Relaxed structures: CoNi2Si6

Films of CoNi2Si6 with (100) faces were cut to different thicknesses. Each has the bulk's composition, and bare surfaces. Indices refer to the conventional cell of the ordered crystal (I4/mmm). On the cubic axes of the simpler crystal in which Co and Ni aren't told apart, (100) is of the type {110}. The in-plane lattice was held at the bulk's, and all atoms relaxed.

CoNi2Si6 (I4/mmm), relaxed in PBE (VASP):
{"group": "I4/mmm", "cell": {"a": 3.819, "c": 16.194}, "sites": [["Co", "2a", 0, 0, 0], ["Ni", "4e", 0, 0, 0.3325], ["Si", "4d", 0, 0.5, 0.25], ["Si", "8g", 0, 0.5, 0.0814]]}

The (100) surface of CoNi2Si6 (I4/mmm), 3.8 Å film, relaxed in PBE (VASP):
18
Lattice="16.1944 0 0 0 3.8193 0 0 0 14.9097" pbc="T T F"
Si 1.69 0 6.042
Si 14.504 0 6.042
Ni 3.052 1.91 6.09
Ni 13.143 1.91 6.09
Si 4.377 0 6.615
Si 11.817 0 6.615
Si 6.806 0 7.181
Si 9.388 0 7.181
Co 8.097 1.91 7.432
Co 0 0 7.478
Si 1.291 1.91 7.728
Si 14.904 1.91 7.728
Si 3.72 1.91 8.295
Si 12.475 1.91 8.295
Ni 5.046 0 8.819
Ni 11.149 0 8.819
Si 6.407 1.91 8.867
Si 9.787 1.91 8.867

The (100) surface of CoNi2Si6 (I4/mmm), 5.7 Å film, relaxed in PBE (VASP):
27
Lattice="16.1944 0 0 0 3.8193 0 0 0 16.8193" pbc="T T F"
Si 4.112 0 6.43
Si 12.083 0 6.43
Si 1.29 0 6.483
Si 6.722 0 6.5
Si 9.472 0 6.5
Si 14.905 0 6.483
Ni 2.702 1.91 6.523
Co 8.097 1.91 6.543
Ni 13.492 1.91 6.523
Co 0 0 8.41
Ni 5.374 0 8.41
Ni 10.82 0 8.41
Si 1.32 1.91 8.41
Si 4.037 1.91 8.41
Si 6.777 1.91 8.41
Si 9.417 1.91 8.41
Si 12.158 1.91 8.41
Si 14.874 1.91 8.41
Si 1.29 0 10.336
Si 6.722 0 10.319
Si 9.472 0 10.319
Si 14.905 0 10.336
Ni 2.702 1.91 10.296
Co 8.097 1.91 10.276
Ni 13.492 1.91 10.296
Si 4.112 0 10.389
Si 12.083 0 10.389

The (100) surface of CoNi2Si6 (I4/mmm), 7.6 Å film, relaxed in PBE (VASP):
36
Lattice="16.1944 0 0 0 3.8193 0 0 0 18.729" pbc="T T F"
Ni 2.687 1.91 6.435
Ni 13.507 1.91 6.435
Si 1.241 0 6.476
Si 4.158 0 6.468
Si 6.695 0 6.522
Si 9.499 0 6.522
Si 12.036 0 6.468
Si 14.954 0 6.476
Co 8.097 1.91 6.497
Si 1.327 1.91 8.346
Si 4.031 1.91 8.303
Si 12.163 1.91 8.303
Si 14.867 1.91 8.346
Si 6.791 1.91 8.362
Si 9.403 1.91 8.362
Co 0 0 8.477
Ni 5.377 0 8.513
Ni 10.817 0 8.513
Ni 2.72 1.91 10.216
Ni 13.475 1.91 10.216
Co 8.097 1.91 10.251
Si 1.306 0 10.367
Si 4.066 0 10.426
Si 6.77 0 10.383
Si 9.424 0 10.383
Si 12.129 0 10.426
Si 14.888 0 10.367
Co 0 0 12.232
Si 1.402 1.91 12.207
Si 14.793 1.91 12.207
Ni 5.41 0 12.294
Ni 10.784 0 12.294
Si 3.939 1.91 12.261
Si 6.856 1.91 12.253
Si 9.338 1.91 12.253
Si 12.255 1.91 12.261
